Relaxed structures: Y2Si2O7

In Y2Si2O7, every Y atom was replaced by Sc, In or Lu. Each began in the structure of Y2Si2O7, and the atoms and the lattice relaxed within its symmetry.

In2Si2O7 (C2/m), relaxed in PBE (CP2K):
{"group": "C2/m", "cell": {"a": 6.747, "b": 8.773, "c": 4.757, "beta": 102.84}, "sites": [["In", "4g", 0, 0.3077, 0], ["O", "2c", 0, 0, 0.5], ["O", "4i", 0.111, 0.5, 0.284], ["O", "8j", 0.2343, 0.1552, 0.2196], ["Si", "4i", 0.2187, 0, 0.4099]]}

In2Si2O7 (C2/m), held on the lattice of Y2Si2O7, relaxed in r2SCAN (VASP):
{"group": "C2/m", "cell": {"a": 6.883, "b": 8.993, "c": 4.736, "beta": 101.8}, "sites": [["In", "4g", 0, 0.3108, 0], ["O", "2c", 0, 0, 0.5], ["O", "4i", 0.1167, 0.5, 0.2873], ["O", "8j", 0.2299, 0.1518, 0.2137], ["Si", "4i", 0.2153, 0, 0.4076]]}
